Relaxed structures: GaGe2Bi

Films of GaGe2Bi with (110) faces were cut to different thicknesses. Each has the bulk's composition, and bare surfaces. The in-plane lattice was held at the bulk's, and all atoms relaxed.

GaGe2Bi (I-42d), relaxed in r2SCAN+SOC:
{"group": "I-42d", "cell": {"a": 6.024, "c": 12.147}, "sites": [["Bi", "4b", 0, 0, 0.5], ["Ga", "4a", 0, 0, 0], ["Ge", "8d", 0.2078, 0.75, 0.125]]}

The (110) surface of GaGe2Bi (I-42d), 4.2 Å film, relaxed in r2SCAN:
8
Lattice="7.4114 0.0039 0 -2.5253 6.9678 0 0 0 15.4776" pbc="T T F"
Bi 3.43 0.366 6.213
Ge 6.292 0.401 6.47
Ga -0.695 2.87 7.29
Ge 4.492 5.081 7.608
Ge 0.787 5.079 7.87
Ga 3.011 2.872 8.187
Ge 2.586 0.399 9.007
Bi 7.135 0.368 9.264

The (110) surface of GaGe2Bi (I-42d), 4.2 Å film, relaxed in PBEsol:
8
Lattice="7.3957 0.0005 0 -2.5232 6.952 0 0 0 15.4776" pbc="T T F"
Bi 3.424 0.391 6.22
Ge 6.28 0.383 6.475
Ga -0.704 2.852 7.323
Ge 4.486 5.065 7.63
Ge 0.789 5.065 7.847
Ga 2.994 2.852 8.155
Ge 2.582 0.383 9.003
Bi 7.121 0.392 9.257

The (110) surface of GaGe2Bi (I-42d), 4.2 Å film, relaxed in r2SCAN+SOC:
8
Lattice="7.4164 0.0063 0 -2.5248 6.9734 0 0 0 15.4776" pbc="T T F"
Bi 3.501 0.321 6.241
Ge 6.376 0.432 6.428
Ga -0.821 2.933 7.299
Ge 4.475 5.044 7.575
Ge 0.767 5.04 7.903
Ga 2.887 2.937 8.178
Ge 2.667 0.429 9.05
Bi 7.209 0.325 9.237

The (110) surface of GaGe2Bi (I-42d), 6.4 Å film, relaxed in r2SCAN:
12
Lattice="7.4114 0.0039 0 -2.5253 6.9678 0 0 0 17.6004" pbc="T T F"
Ge 6.24 0.81 6.246
Bi 3.471 0.191 6.492
Ga -0.979 3.131 7.122
Ge 1.041 4.531 7.326
Ge 4.907 4.336 8.642
Bi 7.211 0.144 8.8
Ga 2.624 3.359 8.8
Ge 2.485 0.879 8.959
Ge 0.982 4.447 10.275
Ga 1.609 6.824 10.478
Bi 5.891 3.644 11.108
Ge 6.254 0.83 11.354

The (110) surface of GaGe2Bi (I-42d), 6.4 Å film, relaxed in PBEsol:
12
Lattice="7.3957 0.0005 0 -2.5232 6.952 0 0 0 17.6004" pbc="T T F"
Ge 6.21 0.808 6.247
Bi 3.455 0.253 6.602
Ga -0.901 3.127 7.111
Ge 1.085 4.57 7.383
Ge 4.902 4.372 8.514
Bi 7.148 0.174 8.8
Ga 2.68 3.306 8.8
Ge 2.436 0.852 9.086
Ge 0.947 4.373 10.217
Ga 1.626 6.733 10.49
Bi 5.814 3.618 10.998
Ge 6.232 0.84 11.353

The (110) surface of GaGe2Bi (I-42d), 6.4 Å film, relaxed in r2SCAN+SOC:
12
Lattice="7.4164 0.0063 0 -2.5248 6.9734 0 0 0 17.6004" pbc="T T F"
Ge 6.253 0.852 6.264
Bi 3.489 0.196 6.476
Ga -0.962 3.163 7.15
Ge 1.053 4.551 7.366
Ge 4.896 4.337 8.654
Bi 7.223 0.142 8.8
Ga 2.651 3.346 8.8
Ge 2.486 0.898 8.947
Ge 0.973 4.437 10.234
Ga 1.59 6.804 10.45
Bi 5.898 3.634 11.125
Ge 6.225 0.811 11.336

The (110) surface of GaGe2Bi (I-42d), 8.5 Å film, relaxed in r2SCAN:
16
Lattice="7.4114 0.0039 0 -2.5253 6.9678 0 0 0 19.7232" pbc="T T F"
Ge 6.279 0.802 6.217
Bi 3.521 0.16 6.441
Ga -1.043 3.131 7.102
Ge 0.984 4.51 7.217
Bi -0.033 0.11 8.708
Ge 4.826 4.288 8.663
Ga 2.497 3.463 8.807
Ge 2.594 0.97 8.931
Ge 1.332 4.454 10.792
Ga 1.234 6.947 10.916
Bi -1.295 3.594 11.015
Ge 6.089 0.804 11.06
Ge 2.247 1.026 12.506
Ga -2.305 6.615 12.621
Bi 2.259 3.644 13.282
Ge 5.017 4.286 13.506

The (110) surface of GaGe2Bi (I-42d), 8.5 Å film, relaxed in PBEsol:
16
Lattice="7.3957 0.0005 0 -2.5232 6.952 0 0 0 19.7232" pbc="T T F"
Ge 6.258 0.765 6.226
Bi 3.497 0.165 6.471
Ga -1.035 3.091 7.118
Ge 0.964 4.511 7.247
Ge 4.824 4.299 8.645
Bi -0.035 0.139 8.725
Ga 2.506 3.447 8.789
Ge 2.598 0.963 8.963
Ge 1.336 4.439 10.76
Ga 1.245 6.923 10.934
Bi -1.296 3.615 10.999
Ge 6.086 0.823 11.078
Ge 2.226 1.035 12.476
Ga -2.297 6.567 12.606
Bi 2.235 3.641 13.252
Ge 4.996 4.241 13.498

The (110) surface of GaGe2Bi (I-42d), 8.5 Å film, relaxed in r2SCAN+SOC:
16
Lattice="7.4164 0.0063 0 -2.5248 6.9734 0 0 0 19.7232" pbc="T T F"
Ge 6.292 0.812 6.214
Bi 3.528 0.17 6.427
Ga -1.039 3.136 7.106
Ge 0.986 4.511 7.209
Bi -0.034 0.105 8.71
Ge 4.822 4.284 8.66
Ga 2.491 3.464 8.808
Ge 2.598 0.972 8.931
Ge 1.336 4.459 10.792
Ga 1.228 6.951 10.915
Bi -1.296 3.592 11.013
Ge 6.085 0.798 11.063
Ge 2.248 1.025 12.515
Ga -2.301 6.623 12.618
Bi 2.266 3.657 13.296
Ge 5.03 4.299 13.509

The (110) surface of GaGe2Bi (I-42d), 10.6 Å film, relaxed in r2SCAN:
20
Lattice="7.4114 0.0039 0 -2.5253 6.9678 0 0 0 21.8459" pbc="T T F"
Ge 6.293 0.812 6.278
Bi 3.531 0.178 6.404
Ga -1.031 3.159 7.097
Ge 0.999 4.532 7.19
Ge 4.806 4.32 8.63
Bi 0.002 0.135 8.757
Ga 2.491 3.447 8.781
Ge 2.645 0.964 8.905
Ge 1.299 4.503 10.729
Ga 3.693 0.011 10.923
Bi 6.128 3.502 10.923
Ge 6.065 0.732 11.117
Ge 2.439 0.671 12.941
Bi 2.317 3.438 13.089
Ga -2.472 6.936 13.065
Ge 4.908 4.466 13.216
Ge 5.936 1.005 14.656
Ga -0.878 3.377 14.749
Bi 3.48 0.106 15.442
Ge 1.301 4.261 15.568

The (110) surface of GaGe2Bi (I-42d), 10.6 Å film, relaxed in PBEsol:
20
Lattice="7.3957 0.0005 0 -2.5232 6.952 0 0 0 21.8459" pbc="T T F"
Ge 6.279 0.78 6.277
Bi 3.513 0.175 6.417
Ga -1.027 3.12 7.117
Ge 0.974 4.536 7.245
Ge 4.808 4.331 8.624
Bi -0.003 0.163 8.766
Ga 2.5 3.434 8.786
Ge 2.647 0.955 8.908
Ge 1.292 4.49 10.711
Ga 3.688 0.007 10.923
Bi 6.106 3.496 10.923
Ge 6.052 0.731 11.135
Ge 2.442 0.662 12.938
Bi 2.282 3.424 13.08
Ga -2.462 6.907 13.06
Ge 4.879 4.432 13.222
Ge 5.901 1.013 14.601
Ga -0.847 3.377 14.729
Bi 3.471 0.114 15.429
Ge 1.322 4.26 15.569

The (110) surface of GaGe2Bi (I-42d), 10.6 Å film, relaxed in r2SCAN+SOC:
20
Lattice="7.4164 0.0063 0 -2.5248 6.9734 0 0 0 21.8459" pbc="T T F"
Ge 6.309 0.824 6.277
Bi 3.543 0.191 6.398
Ga -1.025 3.167 7.099
Ge 1.003 4.534 7.18
Ge 4.804 4.317 8.626
Bi 0.001 0.128 8.761
Ga 2.488 3.45 8.777
Ge 2.645 0.97 8.908
Ge 1.299 4.51 10.721
Ga 3.697 0.011 10.923
Bi 6.131 3.509 10.923
Ge 6.066 0.736 11.125
Ge 2.437 0.672 12.938
Bi 2.326 3.446 13.085
Ga -2.473 6.947 13.069
Ge 4.918 4.481 13.22
Ge 5.943 1.006 14.666
Ga -0.881 3.373 14.747
Bi 3.476 0.095 15.448
Ge 1.299 4.252 15.569
